Computed properties of Zr4RuSi4 (C2/m)

Zr4RuSi4 was built from Zr4NiSi4 (C2/m) by replacing Ni by Ru.

How was it computed?
We optimised the atoms and lattice with plane-wave r2SCAN in VASP, keeping the symmetry. We then ran the hybrid HSE06 (VASP) on the result. For comparison we relaxed it with PBEsol (Quantum ESPRESSO) and the machine-learned potential PET-OMat-S.

Computing times, on virtual CPUs of a shared Intel Xeon server
Method | k-points | One run
r2SCAN (VASP) | 9×9×4 | not given
r2SCAN (GPAW) | 9×9×4 | 6.3 min on 8 CPUs
PBEsol (Quantum ESPRESSO) | 9×9×4 | not given
OFR2 (VASP) | 9×9×4 | not given
HSE06 (VASP) | 8×8×4 | not given
PET-OMat-S | n/a | under 1 s on 1 CPU
One run is the wall time to compute the 9-atom cell from scratch, at fixed geometry with those k-points, plus any analysis of its bands, orbitals and charges, which differs between methods. HSE06 (VASP) takes its exact exchange from every second k-point along each axis.

HSE06 tends to make a metal's bands too wide and its moments too large, so a GGA is often nearer to measurement. The density of states is a broadened average over interpolated bands, and can be 20% or more from the value at the Fermi level itself.

Where are the atoms?
data_Zr4RuSi4
_symmetry_space_group_name_H-M 'C2/m'
_symmetry_Int_Tables_number 12
_cell_length_a 9.875
_cell_length_b 3.811
_cell_length_c 8.694
_cell_angle_alpha 90
_cell_angle_beta 109.32
_cell_angle_gamma 90
loop_
_atom_site_label
_atom_site_fract_x
_atom_site_fract_y
_atom_site_fract_z
Si1 0.3893 0 0.3854
Si2 0.4652 0 0.1483
Ru1 0 0 0
Zr1 0.1109 0 0.3851
Zr2 0.754 0 0.1557

What is known of its stability?
At 0 K, PET-OMat-S finds no imaginary vibration in a supercell of 72 atoms.

What does the calculation predict?
Formation energy (eV/atom): r2SCAN gives −0.980, PBEsol gives −1.001, PET-OMat-S gives −0.922
Volume per atom (Å³): r2SCAN gives 17.15, PBEsol gives 16.80, PET-OMat-S gives 17.27
Bulk modulus (GPa): PET-OMat-S gives 151
Density of states at E_F (states/eV per atom): r2SCAN gives 0.43, HSE06 gives 0.31, PBEsol gives 0.48

It has no band gap in r2SCAN, and the states at the Fermi level are mainly Zr d and Ru d. It has none in HSE06 either.